Relaxed structures: Nb3Al

The amount of Cd in Nb3Al was varied, by putting it in place of one Al atom in cells of 64, 32 and 16 atoms. In each cell the atoms and the lattice relaxed.

Nb3Al (Pm-3n), relaxed in WC (Quantum ESPRESSO):
{"group": "Pm-3n", "cell": {"a": 5.158}, "sites": [["Al", "2a", 0, 0, 0], ["Nb", "6c", 0, 0.5, 0.25]]}

Nb3Al (Pm-3n), relaxed in SCAN (VASP):
{"group": "Pm-3n", "cell": {"a": 5.195}, "sites": [["Al", "2a", 0, 0, 0], ["Nb", "6c", 0, 0.5, 0.25]]}

Nb3Al (Pm-3n), relaxed in HSE12s (our DFT code):
{"group": "Pm-3n", "cell": {"a": 5.163}, "sites": [["Al", "2a", 0, 0, 0], ["Nb", "6c", 0, 0.5, 0.25]]}

Cd substituting for Al in Nb3Al (Pm-3n), 6.25% Cd, relaxed in r2SCAN (our DFT code):
{"group": "Pm-3", "cell": {"a": 10.382}, "sites": [["Al", "1b", 0.5, 0.5, 0.5], ["Al", "3c", 0, 0.5, 0.5], ["Al", "3d", 0, 0, 0.5], ["Al", "8i", 0.2501, 0.2501, 0.2501], ["Cd", "1a", 0, 0, 0], ["Nb", "12j", 0, 0.2493, 0.3734], ["Nb", "12j", 0, 0.2573, 0.1267], ["Nb", "12k", 0.1238, 0.5, 0.2509], ["Nb", "12k", 0.2502, 0.3776, 0.5]]}

Cd substituting for Al in Nb3Al (Pm-3n), 6.25% Cd, relaxed in PBEsol (our DFT code):
{"group": "Pm-3", "cell": {"a": 10.299}, "sites": [["Al", "1b", 0.5, 0.5, 0.5], ["Al", "3c", 0, 0.5, 0.5], ["Al", "3d", 0, 0, 0.5], ["Al", "8i", 0.2503, 0.2503, 0.2503], ["Cd", "1a", 0, 0, 0], ["Nb", "12j", 0, 0.2493, 0.3733], ["Nb", "12j", 0, 0.2562, 0.1268], ["Nb", "12k", 0.1244, 0.5, 0.2507], ["Nb", "12k", 0.2501, 0.3764, 0.5]]}

Cd substituting for Al in Nb3Al (Pm-3n), 6.25% Cd, relaxed in HSE06 (our DFT code):
{"group": "Pm-3", "cell": {"a": 10.344}, "sites": [["Al", "1b", 0.5, 0.5, 0.5], ["Al", "3c", 0, 0.5, 0.5], ["Al", "3d", 0, 0, 0.5], ["Al", "8i", 0.2498, 0.2498, 0.2498], ["Cd", "1a", 0, 0, 0], ["Nb", "12j", 0, 0.2504, 0.3728], ["Nb", "12j", 0, 0.2596, 0.127], ["Nb", "12k", 0.1215, 0.5, 0.252], ["Nb", "12k", 0.2512, 0.3805, 0.5]]}

Cd substituting for Al in Nb3Al (Pm-3n), 6.25% Cd, relaxed in HSE12s (our DFT code):
{"group": "Pm-3", "cell": {"a": 10.34}, "sites": [["Al", "1b", 0.5, 0.5, 0.5], ["Al", "3c", 0, 0.5, 0.5], ["Al", "3d", 0, 0, 0.5], ["Al", "8i", 0.2498, 0.2498, 0.2498], ["Cd", "1a", 0, 0, 0], ["Nb", "12j", 0, 0.2504, 0.3728], ["Nb", "12j", 0, 0.2596, 0.127], ["Nb", "12k", 0.1218, 0.5, 0.2521], ["Nb", "12k", 0.2512, 0.3803, 0.5]]}

Cd substituting for Al in Nb3Al (Pm-3n), 12.5% Cd, relaxed in r2SCAN (our DFT code):
{"group": "Im-3", "cell": {"a": 10.393}, "sites": [["Al", "6b", 0, 0, 0.5], ["Al", "8c", 0.25, 0.25, 0.25], ["Cd", "2a", 0, 0, 0], ["Nb", "24g", 0, 0.1263, 0.2563], ["Nb", "24g", 0, 0.373, 0.2496]]}

Cd substituting for Al in Nb3Al (Pm-3n), 12.5% Cd, relaxed in PBEsol (our DFT code):
{"group": "Im-3", "cell": {"a": 10.311}, "sites": [["Al", "6b", 0, 0, 0.5], ["Al", "8c", 0.25, 0.25, 0.25], ["Cd", "2a", 0, 0, 0], ["Nb", "24g", 0, 0.1264, 0.2556], ["Nb", "24g", 0, 0.3731, 0.2494]]}

Cd substituting for Al in Nb3Al (Pm-3n), 12.5% Cd, relaxed in HSE06 (our DFT code):
{"group": "Im-3", "cell": {"a": 10.354}, "sites": [["Al", "6b", 0, 0, 0.5], ["Al", "8c", 0.25, 0.25, 0.25], ["Cd", "2a", 0, 0, 0], ["Nb", "24g", 0, 0.1265, 0.2574], ["Nb", "24g", 0, 0.3719, 0.2492]]}

Cd substituting for Al in Nb3Al (Pm-3n), 12.5% Cd, relaxed in HSE12s (our DFT code):
{"group": "Im-3", "cell": {"a": 10.354}, "sites": [["Al", "6b", 0, 0, 0.5], ["Al", "8c", 0.25, 0.25, 0.25], ["Cd", "2a", 0, 0, 0], ["Nb", "24g", 0, 0.1256, 0.2581], ["Nb", "24g", 0, 0.3724, 0.2491]]}

Cd substituting for Al in Nb3Al (Pm-3n), 25% Cd, relaxed in r2SCAN (our DFT code):
{"group": "Fm-3", "cell": {"a": 10.424}, "sites": [["Al", "4b", 0, 0, 0.5], ["Al", "8c", 0.25, 0.25, 0.25], ["Cd", "4a", 0, 0, 0], ["Nb", "48h", 0, 0.1274, 0.2567]]}

Cd substituting for Al in Nb3Al (Pm-3n), 25% Cd, relaxed in PBEsol (our DFT code):
{"group": "Fm-3", "cell": {"a": 10.34}, "sites": [["Al", "4b", 0, 0, 0.5], ["Al", "8c", 0.25, 0.25, 0.25], ["Cd", "4a", 0, 0, 0], ["Nb", "48h", 0, 0.1272, 0.2564]]}

Cd substituting for Al in Nb3Al (Pm-3n), 25% Cd, relaxed in WC (Quantum ESPRESSO):
{"group": "Fm-3", "cell": {"a": 10.364}, "sites": [["Al", "4b", 0, 0, 0.5], ["Al", "8c", 0.25, 0.25, 0.25], ["Cd", "4a", 0, 0, 0], ["Nb", "48h", 0, 0.1269, 0.2564]]}

Cd substituting for Al in Nb3Al (Pm-3n), 25% Cd, relaxed in SCAN (VASP):
{"group": "Fm-3", "cell": {"a": 10.442}, "sites": [["Al", "4b", 0, 0, 0.5], ["Al", "8c", 0.25, 0.25, 0.25], ["Cd", "4a", 0, 0, 0], ["Nb", "48h", 0, 0.1271, 0.2566]]}

Cd substituting for Al in Nb3Al (Pm-3n), 25% Cd, relaxed in HSE06 (our DFT code):
{"group": "Fm-3", "cell": {"a": 10.388}, "sites": [["Al", "4b", 0, 0, 0.5], ["Al", "8c", 0.25, 0.25, 0.25], ["Cd", "4a", 0, 0, 0], ["Nb", "48h", 0, 0.1285, 0.2572]]}

Cd substituting for Al in Nb3Al (Pm-3n), 25% Cd, relaxed in HSE12s (our DFT code):
{"group": "Fm-3", "cell": {"a": 10.387}, "sites": [["Al", "4b", 0, 0, 0.5], ["Al", "8c", 0.25, 0.25, 0.25], ["Cd", "4a", 0, 0, 0], ["Nb", "48h", 0, 0.128, 0.2575]]}
